Relaxed structures: BaMgSiS4

In BaMgSiS4, one Ba atom in 4 was replaced by Rb or Cs. All runs used one cell of 28 atoms, in which the atoms and the lattice relaxed.

BaMgSiS4 (P21/m), relaxed in r2SCAN (our DFT code):
{"group": "P2_1/m", "cell": {"a": 6.07, "b": 6.829, "c": 8.381, "beta": 106.28}, "sites": [["Ba", "2e", 0.2472, 0.75, 0.0671], ["Mg", "2e", 0.1666, 0.75, 0.5164], ["S", "2e", 0.3406, 0.25, 0.103], ["S", "2e", 0.4641, 0.25, 0.5485], ["S", "4f", 0.0193, 0.5123, 0.7106], ["Si", "2e", 0.222, 0.25, 0.316]]}

BaMgSiS4 (P21/m), relaxed in PBEsol (our DFT code):
{"group": "P2_1/m", "cell": {"a": 6.031, "b": 6.69, "c": 8.248, "beta": 106.52}, "sites": [["Ba", "2e", 0.2428, 0.75, 0.0653], ["Mg", "2e", 0.1825, 0.75, 0.5245], ["S", "2e", 0.3501, 0.25, 0.1066], ["S", "2e", 0.4584, 0.25, 0.5593], ["S", "4f", 0.0222, 0.5071, 0.7129], ["Si", "2e", 0.2205, 0.25, 0.3184]]}

BaMgSiS4 (P21/m), relaxed in AM05 (SIESTA):
{"group": "P2_1/m", "cell": {"a": 6.105, "b": 6.703, "c": 8.313, "beta": 106.86}, "sites": [["Ba", "2e", 0.2413, 0.75, 0.065], ["Mg", "2e", 0.1977, 0.75, 0.5328], ["S", "2e", 0.3576, 0.25, 0.1144], ["S", "2e", 0.4542, 0.25, 0.5635], ["S", "4f", 0.0216, 0.5048, 0.7126], ["Si", "2e", 0.2184, 0.25, 0.3213]]}

Rb substituting for Ba in BaMgSiS4 (P21/m), 1 in 4, relaxed in r2SCAN (our DFT code):
28
Lattice="3.7909 0 8.2989 -6.103 6.7375 -0.003 -6.103 -6.7375 -0.003" pbc="T T T"
Ba -4.771 1.684 0.535
Rb -4.624 -5.053 0.607
S -4.315 -1.552 0.786
S -4.315 4.921 0.786
S -6.892 -3.26 2.406
S -0.789 -0.108 2.409
S -6.893 -0.032 2.42
S -6.893 3.401 2.42
Si -5.477 -1.65 2.523
Si -5.477 5.019 2.523
S -3.961 -5.053 3.941
S -3.989 1.684 3.926
Mg -8.141 -1.665 4.004
Mg -2.038 -1.703 4.007
Mg -0.275 1.684 4.215
Mg -6.412 1.684 4.307
S -4.454 -1.689 4.371
S -4.454 5.058 4.371
Si -2.915 1.684 5.749
Si -2.967 -5.053 5.802
S -1.515 0.059 5.843
S -1.515 3.31 5.843
S -1.571 -3.418 5.878
S -7.674 0.05 5.875
S -4.171 -5.053 7.508
S -4.028 1.684 7.505
Ba -3.642 -1.714 7.769
Ba -3.642 5.083 7.769

Rb substituting for Ba in BaMgSiS4 (P21/m), 1 in 4, relaxed in PBEsol (our DFT code):
28
Lattice="3.7387 0 8.154 -6.0535 6.6351 0.0129 -6.0535 -6.6351 0.0129" pbc="T T T"
Ba -4.748 1.659 0.528
Rb -4.6 -4.976 0.597
S -4.253 -1.526 0.783
S -4.253 4.843 0.783
S -6.858 -3.233 2.363
S -0.804 -0.084 2.35
S -6.861 -0.01 2.362
S -6.861 3.327 2.362
Si -5.441 -1.624 2.506
Si -5.441 4.941 2.506
S -3.909 -4.976 3.825
S -3.947 1.659 3.807
Mg -2.064 -1.68 3.916
Mg -8.117 -1.638 3.929
Mg -0.25 1.659 4.186
Mg -6.346 1.659 4.278
S -4.456 -1.654 4.38
S -4.456 4.972 4.38
Si -2.954 -4.976 5.709
Si -2.906 1.659 5.654
S -1.555 -3.343 5.811
S -7.608 0.025 5.824
S -1.503 0.036 5.783
S -1.503 3.282 5.783
S -4.04 1.659 7.4
S 1.869 1.659 7.387
Ba -3.619 -1.685 7.656
Ba -3.619 5.003 7.656

Rb substituting for Ba in BaMgSiS4 (P21/m), 1 in 4, relaxed in AM05 (SIESTA):
28
Lattice="3.7683 0 8.2396 -6.1114 6.6763 0.0175 -6.1114 -6.6763 0.0175" pbc="T T T"
Ba -4.803 1.669 0.536
Rb -4.655 -5.007 0.602
S -4.306 -1.535 0.811
S -4.306 4.873 0.811
S -6.931 -3.258 2.404
S -0.82 -0.08 2.387
S -6.936 -0.001 2.395
S -6.936 3.34 2.395
Si -5.509 -1.631 2.548
Si -5.509 4.969 2.548
S -3.957 1.669 3.842
S -3.921 -5.007 3.85
Mg -2.119 -1.691 3.942
Mg -8.23 -1.647 3.96
Mg -6.371 1.669 4.345
Mg -0.217 1.669 4.261
S -4.527 -1.652 4.44
S -4.527 4.99 4.44
Si -2.924 1.669 5.712
Si -2.977 -5.007 5.754
S -1.515 0.029 5.848
S -1.515 3.309 5.848
S -1.57 -3.358 5.868
S -7.681 0.019 5.885
S -4.227 -5.007 7.456
S -4.081 1.669 7.466
Ba -3.647 -1.702 7.746
Ba -3.647 5.041 7.746

Cs substituting for Ba in BaMgSiS4 (P21/m), 1 in 4, relaxed in r2SCAN (our DFT code):
28
Lattice="3.7482 0 8.3577 -6.0991 6.7596 0.0274 -6.0991 -6.7596 0.0274" pbc="T T T"
Ba -4.762 1.69 0.575
Cs -4.536 -5.07 0.696
S -4.351 -1.51 0.83
S -4.351 4.889 0.83
S -0.826 -0.132 2.439
S -6.925 -3.247 2.467
S -6.932 -0.019 2.482
S -6.932 3.399 2.482
Si -5.511 -1.632 2.572
Si -5.511 5.012 2.572
S -3.991 -5.07 4.05
S -4.017 1.69 3.995
Mg -8.158 -1.665 4.083
Mg -2.059 -1.715 4.056
Mg -0.31 1.69 4.232
S -4.476 -1.677 4.414
Mg -6.448 1.69 4.374
S -4.476 5.057 4.414
Si -2.9 1.69 5.795
Si -2.988 -5.07 5.899
S -1.596 -3.427 5.936
S -1.513 0.056 5.877
S -1.513 3.323 5.877
S -7.695 0.047 5.964
S -4.182 -5.07 7.612
S -3.986 1.69 7.565
Ba -3.677 -1.725 7.843
Ba -3.677 5.105 7.843

Cs substituting for Ba in BaMgSiS4 (P21/m), 1 in 4, relaxed in PBEsol (our DFT code):
28
Lattice="3.712 0 8.2125 -6.0523 6.6565 0.0324 -6.0523 -6.6565 0.0324" pbc="T T T"
Ba -4.745 1.664 0.547
Cs -4.538 -4.992 0.666
S -4.281 -1.491 0.812
S -4.281 4.819 0.812
S -6.884 -3.219 2.412
S -0.832 -0.109 2.38
S -6.891 0.002 2.405
S -6.891 3.327 2.405
Si -5.465 -1.607 2.542
Si -5.465 4.935 2.542
S -3.931 -4.992 3.924
S -3.971 1.664 3.866
Mg -2.076 -1.695 3.96
Mg -8.128 -1.633 3.993
Mg -0.28 1.664 4.197
Mg -6.379 1.664 4.326
S -4.47 -1.636 4.411
S -4.47 4.964 4.411
Si -2.891 1.664 5.694
Si -2.969 -4.992 5.797
S -1.498 0.034 5.814
S -1.498 3.294 5.814
S -1.573 -3.351 5.861
S -7.625 0.023 5.893
S -4.184 -4.992 7.5
S -4.003 1.664 7.452
Ba -3.638 -1.692 7.724
Ba -3.638 5.021 7.724

Cs substituting for Ba in BaMgSiS4 (P21/m), 1 in 4, relaxed in AM05 (SIESTA):
28
Lattice="3.7492 0 8.2978 -6.1154 6.6986 0.0338 -6.1154 -6.6986 0.0338" pbc="T T T"
Ba -4.805 1.675 0.554
Cs -4.596 -5.024 0.664
S -4.336 -1.5 0.836
S -4.336 4.849 0.836
S -6.959 -3.246 2.448
S -0.844 -0.103 2.414
S -6.968 0.008 2.434
S -6.968 3.341 2.434
Si -5.535 -1.615 2.58
Si -5.535 4.965 2.58
S -3.946 -5.024 3.944
S -3.985 1.675 3.901
Mg -2.131 -1.706 3.983
Mg -8.247 -1.644 4.017
Mg -0.246 1.675 4.272
Mg -6.411 1.675 4.387
S -4.543 -1.635 4.467
S -4.543 4.985 4.467
Si -2.993 -5.024 5.837
Si -2.912 1.675 5.751
S -1.588 -3.367 5.914
S -7.704 0.018 5.947
S -1.511 0.028 5.877
S -1.511 3.321 5.877
S -4.042 1.675 7.521
S -4.226 -5.024 7.552
Ba -3.661 -1.711 7.81
Ba -3.661 5.06 7.81
